BaZrS4 (C2/c)

This crystal was modelled from BaTiS4 (C2/c) by replacing Ti by Zr.

Structure relaxed by HSE06 in the program VASP. Also run on that structure: GLLB-SC (GPAW). Relaxed separately: r2SCAN (VASP) and the machine-learned potential SevenNet-l3i5.

Computing times, on virtual CPUs of a shared Intel Xeon server
Method | k-points | One run
HSE06 (VASP) | 2×2×3 | not given
r2SCAN (VASP) | 4×4×5 | not given
GLLB-SC (GPAW) | 4×4×5 | 8.9 min on 2 CPUs
MGGAC (VASP) | 4×4×5 | not given
SevenNet-l3i5 | n/a | under 1 s on 1 CPU
One run is the wall time to compute the 12-atom cell from scratch, at fixed geometry with those k-points, plus any analysis of its bands, orbitals and charges, which differs between methods. Semilocal runs correct the energies, forces and stresses of HSE06 (VASP) for a coarse k-mesh, and a single run's time leaves them out.

The formation energy's elemental references include the S8 molecule. The HSE06 k-mesh is coarse, which can put its gap about 0.05 eV off.

Property | Method and value
Band gap (eV) | HSE06 gives 2.75, r2SCAN gives 2.03, GLLB-SC gives 3.24
Formation energy (eV/atom) | HSE06 gives −1.560, r2SCAN gives −1.647, SevenNet-l3i5 gives −1.400
Volume per atom (Å³) | HSE06 gives 30.17, r2SCAN gives 30.23, SevenNet-l3i5 gives 31.17
Bulk modulus (GPa) | SevenNet-l3i5 gives 25
Harmonic-mean electron mass (m_e) | HSE06 gives 1.719, r2SCAN gives 1.938
Harmonic-mean hole mass (m_e) | HSE06 gives 1.16

In HSE06 the gap is indirect; the valence edge is mainly S p.

At 0 K, SevenNet-l3i5 finds no imaginary vibration in a supercell of 24 atoms.

The crystal is monoclinic (C2/c). Its primitive cell in POSCAR format:
BaZrS4
1.0
-8.9375 -0.3254 3.54
8.9375 -0.3254 3.54
0 5.7188 0.0398
S Zr Ba
8 2 2
Direct
0.6839 0.5754 0.6792
0.3161 0.4246 0.3208
0.4246 0.3161 0.8208
0.5754 0.6839 0.1792
0.9264 0.5836 0.2241
0.0736 0.4164 0.7759
0.4164 0.0736 0.2759
0.5836 0.9264 0.7241
0.5883 0.4117 0.25
0.4117 0.5883 0.75
0.8135 0.1865 0.25
0.1865 0.8135 0.75